Relaxed structures: BiOBr

Biaxial strain was applied to BiOBr in the (001) plane. Positive strain is tensile. The atoms and the rest of the lattice relaxed, so that the only stress is the imposed one.

BiOBr (P4/nmm), +0.8% biaxial strain in the (001) plane, relaxed in PBE+D3(BJ) (VASP):
{"group": "P4/nmm", "origin": 2, "cell": {"a": 3.968, "c": 8.001}, "sites": [["Bi", "2c", 0.25, 0.25, 0.8435], ["Br", "2c", 0.25, 0.25, 0.3471], ["O", "2a", 0.25, 0.75, 0]]}

BiOBr (P4/nmm), +1.6% biaxial strain in the (001) plane, relaxed in PBE+D3(BJ) (VASP):
{"group": "P4/nmm", "origin": 2, "cell": {"a": 3.999, "c": 7.892}, "sites": [["Bi", "2c", 0.25, 0.25, 0.8428], ["Br", "2c", 0.25, 0.25, 0.348], ["O", "2a", 0.25, 0.75, 0]]}

BiOBr (P4/nmm), +2.4% biaxial strain in the (001) plane, relaxed in PBE+D3(BJ) (VASP):
{"group": "P4/nmm", "origin": 2, "cell": {"a": 4.031, "c": 7.781}, "sites": [["Bi", "2c", 0.25, 0.25, 0.8421], ["Br", "2c", 0.25, 0.25, 0.3491], ["O", "2a", 0.25, 0.75, 0]]}

BiOBr (P4/nmm), +2.4% biaxial strain in the (001) plane, other dimensions held, relaxed in PBE+D3(BJ) (VASP):
{"group": "P4/nmm", "origin": 2, "cell": {"a": 4.031, "c": 8.112}, "sites": [["Bi", "2c", 0.25, 0.25, 0.848], ["Br", "2c", 0.25, 0.25, 0.34], ["O", "2a", 0.25, 0.75, 0]]}
